Relaxed structures: Tl2TeCl6

A uniaxial stress strained Tl2TeCl6 along [001]. Positive strain is tensile. The atoms and the rest of the lattice relaxed, so that the only stress is the imposed one.

Tl2TeCl6 (Fm-3m), unstable to distortion according to a learned potential, relaxed in LDA (VASP):
{"group": "Fm-3m", "cell": {"a": 9.744}, "sites": [["Cl", "24e", 0, 0, 0.2583], ["Te", "4a", 0, 0, 0], ["Tl", "8c", 0.25, 0.25, 0.25]]}

Tl2TeCl6 (Fm-3m), -2% uniaxial strain along [001], relaxed in LDA (VASP):
{"group": "I4/mmm", "cell": {"a": 6.944, "c": 9.549}, "sites": [["Cl", "4e", 0, 0, 0.2626], ["Cl", "8h", 0.2435, 0.2435, 0.5], ["Te", "2a", 0, 0, 0], ["Tl", "4d", 0, 0.5, 0.25]]}

Tl2TeCl6 (Fm-3m), -1% uniaxial strain along [001], relaxed in LDA (VASP):
{"group": "I4/mmm", "cell": {"a": 6.915, "c": 9.646}, "sites": [["Cl", "4e", 0, 0, 0.2604], ["Cl", "8h", 0.2425, 0.2425, 0.5], ["Te", "2a", 0, 0, 0], ["Tl", "4d", 0, 0.5, 0.25]]}

Tl2TeCl6 (Fm-3m), +1% uniaxial strain along [001], relaxed in LDA (VASP):
{"group": "I4/mmm", "cell": {"a": 6.866, "c": 9.841}, "sites": [["Cl", "4e", 0, 0, 0.2562], ["Cl", "8h", 0.241, 0.241, 0.5], ["Te", "2a", 0, 0, 0], ["Tl", "4d", 0, 0.5, 0.25]]}

Tl2TeCl6 (Fm-3m), +2% uniaxial strain along [001], relaxed in LDA (VASP):
{"group": "I4/mmm", "cell": {"a": 6.845, "c": 9.939}, "sites": [["Cl", "4e", 0, 0, 0.2542], ["Cl", "8h", 0.2403, 0.2403, 0.5], ["Te", "2a", 0, 0, 0], ["Tl", "4d", 0, 0.5, 0.25]]}

Tl2TeCl6 (Fm-3m), +2% uniaxial strain along [001], other dimensions held, relaxed in LDA (VASP):
{"group": "I4/mmm", "cell": {"a": 6.89, "c": 9.939}, "sites": [["Cl", "4e", 0, 0, 0.2544], ["Cl", "8h", 0.2416, 0.2416, 0.5], ["Te", "2a", 0, 0, 0], ["Tl", "4d", 0, 0.5, 0.25]]}
